Crystal record: Sc4Se3O4 (Amm2)

This crystal was derived from La4Se3O4 (Amm2) by replacing La by Sc.

How was it computed?
Structure relaxed by HSE06 in our DFT code. Relaxed separately: r2SCAN (our DFT code) and the machine-learned potential MACE-MPA-0.

Computing times, on virtual CPUs of a shared AMD EPYC server
Method | k-points | One run
HSE06 (our DFT code) | 3×6×6 | 2.2 min on 2 CPUs
r2SCAN (our DFT code) | 3×6×6 | 59 s on 1 CPU
r2SCAN+D3(BJ)-ATM (our DFT code) | 3×6×6 | 38 s on 1 CPU
OFR2 (VASP) | 3×6×6 | not given
PBEsol0 (our DFT code) | 2×4×4 | 99 s on 1 CPU
MACE-MPA-0 | n/a | under 1 s on 1 CPU
One run is the wall time to compute the 11-atom cell from scratch, at fixed geometry with those k-points, plus any analysis of its bands, orbitals and charges, which differs between methods. Semilocal runs correct the energies, forces and stresses of PBEsol0 (our DFT code) for a coarse k-mesh, and a single run's time leaves them out.

A machine-learned potential finds that this structure, once disturbed, distorts and gains at least 25 meV per atom. A review of the runs doubts the band gap, as the k-mesh, or the interpolation on it, may be too coarse.

Where are the atoms?
The crystal is orthorhombic (Amm2). Its primitive cell in extended XYZ format, in Å:
11
Lattice="8.0174 0 0 0 1.7895 5.8505 0 -1.7895 5.8505" pbc="T T T"
O 0 0 7.059
O 4.009 0 7.166
O 1.981 0 0.975
O 6.036 0 0.975
Se 0 0 3.896
Se 2.768 0 4.084
Se 5.249 0 4.084
Sc 0 0 0.189
Sc 4.009 0 0.228
Sc 1.961 0 7.897
Sc 6.056 0 7.897

What does the calculation predict?
Band gap (eV): HSE06 gives 0.71, r2SCAN gives 0.32
Formation energy (eV/atom): HSE06 gives −2.823, r2SCAN gives −2.907, MACE-MPA-0 gives −2.755
Volume per atom (Å³): HSE06 gives 15.26, r2SCAN gives 15.33, MACE-MPA-0 gives 15.49
Harmonic-mean hole mass (m_e): r2SCAN gives 0.08
Highest TO phonon at Γ (cm⁻¹): MACE-MPA-0 gives 488

In HSE06 the gap is indirect. With 4×7×7 k-points in place of 3×6×6, HSE06 gives a band gap of 0.78 eV. The hybrid PBEsol0 in our DFT code disagrees on the band gap, giving 2.16 eV.

What is known of its stability?
At 0 K, PBEsol in our DFT code finds it unstable against strain.